Relaxed structures from a DFT study of Zn on Ge's site in GeSe2 (I-42d)

They can include metastable forms and reference structures, such as a clean host or a free molecule. Learned potentials proposed many of the starting structures, and made any amorphous part.

A periodic cell (Ge15Se32Zn, charge -1, net moment 1 μB), relaxed in DD-RSH-CAM:
48
Lattice="-11.5864 0 0 0 -11.5864 0 -5.7932 -5.7932 9.6418" pbc="T T T"
Ge -5.779 -11.584 0.02
Ge -5.799 -5.803 0.011
Se -7.209 -7.256 1.222
Se -1.374 -7.29 1.186
Se -10.214 -4.302 1.166
Se -4.39 -4.349 1.222
Se -7.218 -1.459 1.197
Se -10.189 -10.315 1.342
Se -4.372 -10.14 1.251
Se -1.416 -1.28 1.262
Ge -11.676 -2.855 2.346
Ge -11.51 -8.729 2.39
Ge -5.813 -2.895 2.428
Ge -5.784 -8.686 2.451
Se -10.151 -13.063 3.53
Se -13.025 -10.11 3.579
Se -10.118 -7.256 3.607
Se -4.322 -7.266 3.635
Se -13.05 -4.32 3.585
Se -7.261 -4.311 3.628
Se -4.378 -13.078 3.661
Se -7.213 -10.093 3.687
Ge -14.431 -8.687 4.819
Ge -8.688 -8.656 4.847
Ge -8.765 -2.903 4.793
Ge -2.902 -2.923 4.825
Se -12.967 -7.212 5.915
Se -10.198 -4.389 5.913
Se -13.04 -13.069 6.02
Se -7.346 -12.994 5.953
Se -4.273 -10.179 5.98
Se -10.146 -10.096 6.035
Se -7.301 -7.216 6.074
Se -4.265 -4.378 6.059
Ge -14.463 -11.618 7.213
Ge -8.73 -11.565 7.214
Ge -14.432 -5.888 7.223
Ge -8.698 -5.67 7.226
Se -7.347 -15.8 8.343
Se -13.004 -15.99 8.419
Se -15.943 -13.02 8.411
Se -13.052 -10.187 8.45
Se -7.236 -10.173 8.407
Se -15.803 -7.299 8.368
Se -10.119 -13.005 8.464
Se -10.057 -7.165 8.492
Zn -5.775 -5.735 9.328
Ge -5.798 -11.596 9.623

A periodic cell (Ge15Se32Zn, charge -2), relaxed in DD-RSH-CAM:
48
Lattice="-11.5864 0 0 0 -11.5864 0 -5.7932 -5.7932 9.6418" pbc="T T T"
Ge -11.591 -5.795 0.01
Se -4.386 -10.151 1.224
Se -10.096 -10.069 1.206
Se -7.21 -7.26 1.185
Se -1.383 -7.238 1.243
Se -10.215 -4.351 1.243
Se -4.383 -4.338 1.192
Se -7.204 -1.452 1.198
Se -1.5 -1.508 1.186
Ge -11.48 -8.71 2.382
Ge -5.797 -8.695 2.424
Ge -11.703 -2.862 2.369
Ge -5.795 -2.891 2.42
Se -10.144 -13.064 3.527
Se -13.019 -10.101 3.555
Se -4.336 -7.27 3.603
Se -7.244 -4.313 3.612
Se -4.359 -13.089 3.663
Se -7.23 -10.086 3.669
Se -10.162 -7.23 3.696
Se -12.999 -4.342 3.697
Ge -14.437 -8.693 4.783
Ge -8.688 -8.642 4.849
Ge -14.49 -2.946 4.848
Ge -8.743 -2.889 4.776
Se -13.037 -7.214 5.939
Se -10.135 -4.376 5.938
Se -13.078 -13.04 6.032
Se -7.308 -13.021 5.969
Se -10.105 -10.135 6.029
Se -4.289 -10.15 5.973
Se -7.284 -7.24 6.098
Se -4.3 -4.361 6.095
Ge -14.493 -11.583 7.225
Ge -8.688 -11.589 7.225
Ge -14.5 -5.898 7.271
Ge -8.658 -5.676 7.264
Se -13.019 -15.988 8.39
Se -7.29 -15.871 8.421
Se -15.932 -13.005 8.431
Se -13.046 -10.163 8.443
Se -7.236 -10.171 8.422
Se -10.13 -7.173 8.398
Se -10.118 -13.013 8.457
Se -15.851 -7.285 8.451
Zn -5.791 -17.372 9.635
Ge -11.589 -11.589 9.633
Ge -11.583 -5.793 9.618

A periodic cell (Ge15Se32Zn, charge -1, net moment 1 μB), relaxed in DD-RSH-CAM:
48
Lattice="-11.5864 0 0 0 -11.5864 0 -5.7932 -5.7932 9.6418" pbc="T T T"
Ge -11.575 -5.818 0.004
Zn -0.057 -11.473 0.058
Se -1.486 -1.653 1.108
Se -4.405 -10.131 1.221
Se -7.22 -7.25 1.176
Se -10.178 -4.334 1.189
Se -4.377 -4.341 1.151
Se -7.213 -1.432 1.197
Se -10.096 -10.069 1.284
Se -1.388 -7.225 1.251
Ge -11.493 -8.676 2.421
Ge -5.8 -8.661 2.428
Ge -11.639 -2.947 2.426
Ge -5.764 -2.866 2.369
Se -10.153 -13.062 3.527
Se -4.186 -13.083 3.504
Se -13.015 -10.076 3.597
Se -4.331 -7.253 3.616
Se -7.197 -4.262 3.614
Se -7.227 -10.043 3.685
Se -10.192 -7.196 3.737
Se -12.987 -4.402 3.709
Ge -8.716 -14.452 4.786
Ge -2.897 -8.698 4.816
Ge -14.46 -2.962 4.844
Ge -8.693 -8.61 4.868
Se -7.281 -12.976 5.942
Se -10.127 -4.352 5.926
Se -13.061 -13.038 6.008
Se -4.336 -10.17 5.989
Se -10.113 -10.109 6.035
Se -13.095 -7.24 6.02
Se -7.282 -7.21 6.114
Se -4.337 -4.339 6.062
Ge -14.494 -11.596 7.207
Ge -8.684 -11.561 7.209
Ge -14.56 -5.859 7.292
Ge -8.665 -5.653 7.265
Se -13.062 -15.959 8.391
Se -7.32 -15.812 8.427
Se -15.916 -13.022 8.431
Se -10.087 -13.009 8.44
Se -13.046 -10.18 8.423
Se -7.18 -10.17 8.392
Se -10.143 -7.133 8.4
Se -15.927 -7.263 8.484
Ge -11.612 -17.346 9.614
Ge -11.586 -11.604 9.612
